Computed properties of CaMgCd2O4 (Cmmm)

CaMgCd2O4 was modelled from CaMg3O4 (Cmmm) by replacing 66.7% of the Mg by Cd in an ordered pattern.

How was it computed?
The geometry is from HSE06 (our DFT code, 420 eV cutoff) under symmetry constraints. Values from r2SCAN (our DFT code) and the machine-learned potential MACE-MPA-0 follow a separate relaxation.

Computing times, on virtual CPUs of a shared AMD EPYC server
Method | k-points | One run
HSE06 (our DFT code) | 5×5×8 | 53 s on 2 CPUs
HSE06 (VASP) | 3×3×5 | not given
r2SCAN (our DFT code) | 5×5×8 | 32 s on 1 CPU
v2-sregTM (VASP) | 5×5×8 | not given
DD-r2SCANH (VASP) | 3×3×5 | not given
MACE-MPA-0 | n/a | under 1 s on 1 CPU
One run is the wall time to compute the 8-atom cell from scratch, at fixed geometry with those k-points, plus any analysis of its bands, orbitals and charges, which differs between methods. One run of DD-r2SCANH (VASP) leaves out the run for its permittivity. Semilocal runs correct the energies, forces and stresses of HSE06 (VASP) for a coarse k-mesh, and a single run's time leaves them out.

Where are the atoms?
The crystal is orthorhombic (Cmmm). Its primitive cell in extended XYZ format, in Å:
8
Lattice="3.2725 -4.597 0 3.2725 4.597 0 0 0 3.2742" pbc="T T T"
O 1.736 0 1.637
O 4.809 0 1.637
O 3.273 -2.181 0
O 3.273 2.181 0
Mg 3.273 0 0
Cd 1.636 2.299 1.637
Cd 1.636 -2.299 1.637
Ca 0 0 0

What does the calculation predict?
Property | HSE06 | r2SCAN | MACE-MPA-0
Band gap (eV) | 1.93 | 1.11 | n/a
Formation energy (eV/atom) | −1.920 | −2.124 | −2.018
Volume per atom (Å³) | 12.31 | 12.33 | 12.72
Bulk modulus (GPa) | n/a | n/a | 121
Harmonic-mean electron mass (m_e) | n/a | 0.224 | n/a
Shear modulus (GPa) | n/a | n/a | 61

In HSE06 the gap is direct; the valence edge is mainly O p and Cd d; the conduction edge is mainly Cd s and O s. The hybrid DD-r2SCANH in the program VASP disagrees on the band gap, giving 2.84 eV. LDA in the program GPAW disagrees on the band gap, giving 0.38 eV.

What is known of its stability?
At 0 K, PBEsol in the program VASP finds no imaginary vibration at the zone centre. Its HSE06 energy of mixing from CaMg3O4 and CaCd3O4 in the Cmmm structure is +26 meV/atom.